Computed properties of Ca2CoNiO2 (I-42m)

Ca2CoNiO2 was modelled from CaNiN (P42/mmc) by replacing N by O, then replacing 50% of the Ni by Co in an ordered pattern.

How was it computed?
PBEsol: plane-wave DFT (our DFT code), gave the structure
HSE06: hybrid DFT (our DFT code), at the PBEsol geometry
MACE-MPA-0: machine-learned potential, relaxed for itself

Computing times, on virtual CPUs of a shared AMD EPYC server
Method | k-points | One run
PBEsol (our DFT code) | 7×7×7 | 2.1 min on 1 CPU
r2SCAN (VASP) | 7×7×7 | not given
TM (VASP) | 7×7×7 | not given
HISS (our DFT code) | 4×4×4 | 2.3 min on 4 CPUs
HSE06 (our DFT code) | 7×7×7 | 2.8 min on 16 CPUs
MACE-MPA-0 | n/a | under 1 s on 1 CPU
PBEsol+DMFT (w2dynamics) | 8×8×8 | not given
One run is the wall time to compute the 12-atom cell from scratch, at fixed geometry with those k-points, plus any analysis of its bands, orbitals and charges, which differs between methods. DMFT's k-points and times are for primitive cells, which can have fewer atoms, and one run covers its bands and all the iterations of its loop.

HSE06 tends to make a metal's bands too wide and its moments too large, so a GGA is often nearer to measurement. Bulk Ca2CoNiO2 was computed with parallel spins. At its relaxed geometry under PBEsol, the lower of two antiparallel starts ends within 15 meV per magnetic atom, so the true order is left open.

Where are the atoms?
The crystal is tetragonal (I-42m). Its primitive cell in fractional coordinates:
a, b, c = 5.036, 5.036, 7.555 Å; α, β, γ = 109.47°, 109.47°, 90°
O 0.2492 0.7492 0.9995
O 0.7503 0.2503 0.9995
O 0.9997 0.0008 0.5005
O 0.5008 0.4997 0.5005
Ca 0.125 0.125 0.25
Ca 0.625 0.625 0.25
Ca 0.375 0.375 0.75
Ca 0.875 0.875 0.75
Co 0.9994 0.4994 0.9988
Co 0.7506 0.2506 0.5012
Ni 0.5011 0.0011 0.0022
Ni 0.2489 0.7489 0.4978

What does the calculation predict?
Property | Method and value
Formation energy (eV/atom) | PBEsol gives −1.410
Spin moment per atom (μB) | PBEsol gives 0.17, HSE06 gives 0.17
Volume per atom (Å³) | PBEsol gives 14.08, MACE-MPA-0 gives 16.00
Bulk modulus (GPa) | MACE-MPA-0 gives 79

It has no band gap in PBEsol, and the states at the Fermi level are mainly Co d. It has none in HSE06 either. Dynamical mean-field theory (PBEsol+DMFT in w2dynamics; U = 8.1 eV and J = 0.88 eV on Co d; U = 8.9 eV and J = 0.93 eV on Ni d; a static U of 8 eV on O p) describes the paramagnet at 600 K. Such results depend on U and J, and a gap is typically 0.6 eV off. The paramagnet is an insulator, whose states are 79% Co and Ni d just below the gap and 35% just above. It has a gap of about 0.4 eV and unscreened d moments of up to 1.2 μB.

What is known of its stability?
At 0 K, MACE-MPA-0 finds no imaginary vibration in a supercell of 48 atoms. Its PBEsol energy of mixing from CaNiO and CaCoO in the P42/mmc structure is +17 meV/atom.